Relaxed structures: Cu2CdSnSe2Te2

In Cu2CdSnSe2Te2, one Cu atom in 8 was replaced by Zn or Ag. All runs used one cell of 32 atoms, in which the atoms and the lattice relaxed.

Cu2CdSnSe2Te2 (Fmm2), relaxed in r2SCAN+rVV10:
{"group": "Fmm2", "cell": {"a": 8.51, "b": 8.541, "c": 11.837}, "sites": [["Cd", "4a", 0, 0, 0.7722], ["Cu", "8b", 0.25, 0.25, 0.4992], ["Se", "8d", 0.242, 0, 0.4009], ["Sn", "4a", 0, 0, 0.2658], ["Te", "8c", 0, 0.2495, 0.6181]]}

Zn substituting for Cu in Cu2CdSnSe2Te2 (Fmm2), 1 in 8, relaxed in r2SCAN:
32
Lattice="-0.0038 8.5775 0 8.6498 4.285 5.982 8.6536 -4.2925 -5.982" pbc="T T T"
Te 8.656 -2.125 -4.595
Te 8.656 2.136 -4.571
Sn 4.301 -0.047 -2.772
Sn 13.018 -0.026 -2.809
Sn 8.61 4.306 -2.809
Cd 8.6 -0.006 -2.747
Cd 4.31 4.332 -2.701
Cd 13.028 4.285 -2.747
Se 2.202 -0.004 -1.175
Se 6.42 -0.001 -1.201
Se 10.85 0.022 -1.234
Se 15.106 -0.001 -1.194
Se 2.122 4.29 -1.175
Se 6.522 4.28 -1.194
Se 10.778 4.257 -1.234
Se 15.208 4.28 -1.201
Cu 2.162 2.143 0.006
Cu 6.473 2.139 -0.004
Cu 15.154 2.14 -0.004
Cu 2.16 6.432 0.017
Cu 6.449 6.426 -0.031
Zn 10.812 6.428 0.035
Cu 15.174 6.431 -0.031
Cu 10.814 2.14 0.055
Te 4.322 2.119 1.387
Te 12.994 2.118 1.383
Te 8.634 2.161 1.383
Te 4.318 6.436 1.411
Te 8.576 6.413 1.444
Te 13.047 6.444 1.444
Sn 8.673 8.619 3.21
Cd 8.664 4.24 3.281

Zn substituting for Cu in Cu2CdSnSe2Te2 (Fmm2), 1 in 8, relaxed in PBEsol:
32
Lattice="-0.0027 8.4863 0 8.5816 4.2405 5.9391 8.5843 -4.2458 -5.9391" pbc="T T T"
Te 8.587 -2.089 -4.58
Te 8.586 2.099 -4.557
Sn 12.917 -0.023 -2.789
Sn 8.539 4.259 -2.789
Sn 4.267 -0.049 -2.749
Cd 8.535 -0.007 -2.726
Cd 12.921 4.243 -2.726
Cd 4.274 4.285 -2.682
Se 6.388 0.001 -1.173
Se 10.75 0.037 -1.215
Se 15.003 0.001 -1.166
Se 6.453 4.236 -1.166
Se 10.706 4.2 -1.215
Se 15.068 4.236 -1.173
Se 2.169 -0.004 -1.145
Se 2.121 4.246 -1.145
Cu 2.145 2.121 0.003
Cu 6.423 2.117 -0.008
Cu 10.728 2.118 0.049
Cu 15.033 2.119 -0.008
Cu 2.144 6.364 0.015
Cu 6.4 6.36 -0.033
Zn 10.727 6.361 0.038
Cu 15.053 6.362 -0.033
Te 4.288 2.085 1.359
Te 12.891 2.082 1.356
Te 8.564 2.154 1.356
Te 8.5 6.334 1.424
Te 4.285 6.383 1.382
Te 12.953 6.389 1.424
Sn 8.604 8.531 3.19
Cd 8.598 4.197 3.257

Ag substituting for Cu in Cu2CdSnSe2Te2 (Fmm2), 1 in 8, relaxed in r2SCAN:
32
Lattice="0.0091 8.6429 0 8.5934 4.3306 5.9813 8.5844 -4.3124 -5.9813" pbc="T T T"
Te 8.583 -2.166 -4.572
Te 8.591 2.175 -4.618
Sn 4.315 0.001 -2.766
Cd 8.57 0.026 -2.79
Sn 12.895 0.043 -2.835
Sn 8.582 4.301 -2.835
Cd 12.907 4.318 -2.79
Cd 4.311 4.368 -2.673
Se 10.8 0.151 -1.303
Se 10.676 4.193 -1.303
Se 2.23 0.007 -1.179
Se 6.404 0.007 -1.186
Se 14.923 0.015 -1.174
Se 2.069 4.319 -1.179
Se 6.554 4.329 -1.174
Se 15.073 4.337 -1.186
Cu 2.149 2.163 0.002
Cu 6.457 2.166 0.005
Cu 10.738 2.172 0.031
Cu 15.02 2.179 0.005
Cu 2.154 6.484 -0.026
Cu 6.44 6.493 -0.037
Ag 10.743 6.494 -0.006
Cu 15.046 6.494 -0.037
Te 4.301 2.179 1.41
Te 8.594 2.158 1.441
Te 12.883 2.187 1.441
Te 4.301 6.481 1.363
Te 8.469 6.472 1.538
Te 13.017 6.515 1.538
Sn 8.577 8.656 3.215
Cd 8.581 4.288 3.308

Ag substituting for Cu in Cu2CdSnSe2Te2 (Fmm2), 1 in 8, relaxed in PBEsol:
32
Lattice="0.0064 8.547 0 8.5294 4.2799 5.9337 8.523 -4.2671 -5.9337" pbc="T T T"
Te 8.521 -2.126 -4.556
Te 8.531 2.133 -4.596
Cd 8.505 0.023 -2.762
Sn 12.798 0.035 -2.808
Sn 8.521 4.255 -2.808
Cd 12.814 4.267 -2.762
Sn 4.279 -0.001 -2.748
Cd 4.282 4.32 -2.653
Se 10.7 0.134 -1.266
Se 10.619 4.155 -1.266
Se 2.191 0.006 -1.151
Se 6.371 0.008 -1.16
Se 2.076 4.271 -1.151
Se 14.948 4.282 -1.16
Se 14.833 0.01 -1.144
Se 6.486 4.279 -1.144
Cu 2.133 2.138 -0.001
Cu 6.407 2.14 0.001
Cu 10.659 2.145 0.025
Cu 14.912 2.15 0.001
Cu 2.136 6.412 -0.029
Cu 6.386 6.42 -0.039
Ag 10.663 6.418 0.013
Cu 14.94 6.416 -0.039
Te 4.265 6.423 1.338
Te 4.268 2.136 1.378
Te 8.53 2.148 1.405
Te 12.789 2.141 1.405
Te 8.403 6.38 1.5
Te 12.922 6.456 1.5
Sn 8.517 8.557 3.186
Cd 8.514 4.237 3.281

Ag substituting for Cu in Cu2CdSnSe2Te2 (Fmm2), 1 in 8, relaxed in r2SCAN+rVV10:
32
Lattice="0.0102 8.5954 0 8.5476 4.3079 5.945 8.5374 -4.2875 -5.945" pbc="T T T"
Te 8.544 2.16 -4.596
Te 8.536 -2.149 -4.546
Sn 4.291 0.004 -2.753
Cd 8.522 0.028 -2.769
Sn 12.825 0.046 -2.82
Sn 8.536 4.277 -2.82
Cd 12.84 4.296 -2.769
Cd 4.289 4.348 -2.647
Se 10.739 0.155 -1.29
Se 10.623 4.168 -1.29
Se 2.217 0.008 -1.166
Se 6.371 0.01 -1.175
Se 14.841 0.018 -1.161
Se 2.059 4.295 -1.166
Se 6.52 4.305 -1.161
Se 14.99 4.313 -1.175
Cu 2.138 2.151 -0.001
Cu 6.421 2.154 0
Cu 10.681 2.162 0.039
Cu 14.941 2.169 0
Cu 2.143 6.449 -0.031
Cu 6.409 6.459 -0.043
Ag 10.686 6.459 -0.017
Cu 14.962 6.46 -0.043
Te 4.28 6.451 1.349
Te 4.277 2.164 1.399
Te 8.545 2.151 1.432
Te 12.816 2.172 1.432
Te 8.427 6.428 1.525
Te 12.944 6.491 1.525
Sn 8.533 8.606 3.192
Cd 8.535 4.262 3.298
